Relaxed structures: Y3TaO7

Biaxial strain was applied to Y3TaO7 in the (001) plane. Positive strain is tensile. The atoms and the rest of the lattice relaxed, so that the only stress is the imposed one.

Y3TaO7 (C2221), -3% biaxial strain in the (001) plane, relaxed in PBEsol (VASP):
{"group": "Cmcm", "cell": {"a": 7.242, "b": 10.125, "c": 7.568}, "sites": [["O", "4c", 0, 0.0645, 0.75], ["O", "4c", 0, 0.3654, 0.75], ["O", "4c", 0, 0.3704, 0.25], ["O", "16h", 0.2017, 0.1265, 0.0304], ["Ta", "4a", 0, 0, 0], ["Y", "4b", 0, 0.5, 0], ["Y", "8g", 0.2327, 0.2321, 0.75]]}

Y3TaO7 (C2221), -1.5% biaxial strain in the (001) plane, relaxed in PBEsol (VASP):
{"group": "C222_1", "cell": {"a": 7.354, "b": 10.281, "c": 7.48}, "sites": [["O", "4b", 0, 0.0671, 0.25], ["O", "4b", 0, 0.3631, 0.25], ["O", "4b", 0, 0.3706, 0.75], ["O", "8c", 0.1899, 0.128, 0.9613], ["O", "8c", 0.2058, 0.1244, 0.5259], ["Ta", "4a", 0.0009, 0, 0], ["Y", "4a", 0.0205, 0.5, 0], ["Y", "8c", 0.2325, 0.2319, 0.2442]]}

Y3TaO7 (C2221), +1.5% biaxial strain in the (001) plane, relaxed in PBEsol (VASP):
{"group": "C222_1", "cell": {"a": 7.578, "b": 10.595, "c": 7.323}, "sites": [["O", "4b", 0, 0.071, 0.25], ["O", "4b", 0, 0.3589, 0.25], ["O", "4b", 0, 0.3718, 0.75], ["O", "8c", 0.1747, 0.1291, 0.952], ["O", "8c", 0.2061, 0.1222, 0.5234], ["Ta", "4a", 0.0015, 0, 0], ["Y", "4a", 0.0408, 0.5, 0], ["Y", "8c", 0.232, 0.2322, 0.2394]]}

Y3TaO7 (C2221), +3% biaxial strain in the (001) plane, relaxed in PBEsol (VASP):
{"group": "C222_1", "cell": {"a": 7.69, "b": 10.751, "c": 7.254}, "sites": [["O", "4b", 0, 0.0722, 0.75], ["O", "4b", 0, 0.357, 0.75], ["O", "4b", 0, 0.3728, 0.25], ["O", "8c", 0.1696, 0.1291, 0.4493], ["O", "8c", 0.2054, 0.1213, 0.023], ["Ta", "4a", 0.0018, 0, 0.5], ["Y", "4a", 0.0474, 0.5, 0.5], ["Y", "8c", 0.2317, 0.2328, 0.7384]]}

Y3TaO7 (C2221), +3% biaxial strain in the (001) plane, other dimensions held, relaxed in PBEsol (VASP):
{"group": "C222_1", "cell": {"a": 7.69, "b": 10.751, "c": 7.398}, "sites": [["O", "4b", 0, 0.0679, 0.75], ["O", "4b", 0, 0.3565, 0.75], ["O", "4b", 0, 0.3737, 0.25], ["O", "8c", 0.1696, 0.1299, 0.4523], ["O", "8c", 0.2055, 0.1217, 0.0226], ["Ta", "4a", 0.0023, 0, 0.5], ["Y", "4a", 0.0477, 0.5, 0.5], ["Y", "8c", 0.2324, 0.2335, 0.7397]]}
